Relaxed structures: VMoC

Films of VMoC with (100) faces were cut to different thicknesses. Each has the bulk's composition, and bare surfaces. The in-plane lattice was held at the bulk's, and all atoms relaxed.

The (100) surface of VMoC (I-4m2), 4.2 Å film, relaxed in PBEsol:
12
Lattice="8.0645 0 0 0 4.1546 0 0 0 15.0773" pbc="T T F"
C 5.952 0 6.272
C 0.102 2.077 6.317
Mo 8.017 0 6.58
V 6.122 2.077 6.57
Mo 3.876 0 6.668
V 2.141 2.077 6.773
V 6.174 0 8.305
Mo 7.909 2.077 8.41
V 2.089 0 8.508
Mo 3.985 2.077 8.497
C 4.134 0 8.76
C 1.92 2.077 8.805

The (100) surface of VMoC (I-4m2), 6.2 Å film, relaxed in PBEsol:
18
Lattice="8.0645 0 0 0 4.1546 0 0 0 17.1547" pbc="T T F"
C 5.986 0 6.418
C 0.07 2.077 6.367
Mo 3.963 0 6.598
Mo 8.009 0 6.661
V 2.068 2.077 6.651
V 6.115 2.077 6.7
V 1.987 0 8.577
C 4.047 0 8.577
V 6.047 0 8.577
C 2.004 2.077 8.577
Mo 4.076 2.077 8.577
Mo 8.046 2.077 8.577
Mo 8.009 0 10.494
V 2.068 2.077 10.504
V 6.115 2.077 10.455
Mo 3.963 0 10.557
C 5.986 0 10.736
C 0.07 2.077 10.788

The (100) surface of VMoC (I-4m2), 8.3 Å film, relaxed in PBEsol:
24
Lattice="8.0645 0 0 0 4.1546 0 0 0 19.232" pbc="T T F"
C 5.992 0 6.388
C 0.075 2.077 6.357
Mo 3.99 0 6.599
Mo 8.011 0 6.658
V 2.051 2.077 6.688
V 6.115 2.077 6.679
V 2.01 0 8.647
C 4.038 0 8.572
V 6.055 0 8.58
C 2 2.077 8.63
Mo 4.045 2.077 8.595
Mo 8.039 2.077 8.57
Mo 0.012 0 10.637
C 6.032 0 10.602
V 6.042 2.077 10.585
Mo 4.007 0 10.662
C 0.006 2.077 10.66
V 2.022 2.077 10.652
V 6.083 0 12.544
V 2.083 0 12.553
Mo 3.979 2.077 12.574
Mo 8.022 2.077 12.633
C 1.96 2.077 12.844
C 4.107 0 12.875
